Crystal record: Pb3Zr2Te7 (I4/mmm)

The starting structure is that of Ba3Zr2S7 (I4/mmm), with S replaced by Te and Ba replaced by Pb.

Method
The DFT code relaxed the cell in PBEsol, with the DFT code's soft PAW datasets, plane waves to 420 eV, Gaussian smearing of 0.1 eV. That geometry also served for r2SCAN. A copy was also relaxed with the machine-learned potential PET-OMat-S.

Computing times, on virtual CPUs of a shared Intel Xeon (Granite Rapids) server
Method | k-points | One run
PBEsol | 5×5×5 | 2.5 min on 1 CPU
r2SCAN | 5×5×5 | 1.8 min on 1 CPU
PET-OMat-S | n/a | under 1 s on 1 CPU
One run is the wall time to compute the 12-atom cell from scratch, at fixed geometry with those k-points, plus any analysis of its bands, orbitals and charges, which differs between methods.

A machine-learned potential finds that this structure, once disturbed, distorts and gains at least 188 meV per atom. The density of states is a broadened average over interpolated bands, and can be 20% or more from the value at the Fermi level itself.

Structure
The crystal is tetragonal (I4/mmm). Its primitive cell in extended XYZ format, in Å:
12
Lattice="0 -5.5378 0 -5.5378 0 0 2.7689 -2.7689 -12.8153" pbc="T T T"
Zr -2.769 -2.769 -2.993
Zr 0 -5.538 -9.822
Te -2.769 -5.538 -10.616
Te 0 -2.769 -10.616
Te -2.769 -2.769 0
Te -2.769 -2.769 -5.635
Te 0 -2.769 -2.199
Te -2.769 -5.538 -2.199
Te 0 -5.538 -7.18
Pb -2.769 -2.769 -8.803
Pb 0 -5.538 -4.012
Pb 0 0 0

Properties
Formation energy (eV/atom): PBEsol gives −0.300, PET-OMat-S gives −0.339
Volume per atom (Å³): PBEsol gives 32.75, PET-OMat-S gives 34.79
Density of states within 0.4 eV of E_F (states/eV per atom): PBEsol gives 0.41, r2SCAN gives 0.35

It has no band gap in PBEsol, and the states at the Fermi level are mainly Te p and Zr d.

Stability
At 0 K, PET-OMat-S finds it unstable, with imaginary vibration at the zone centre (down to 72i cm⁻¹).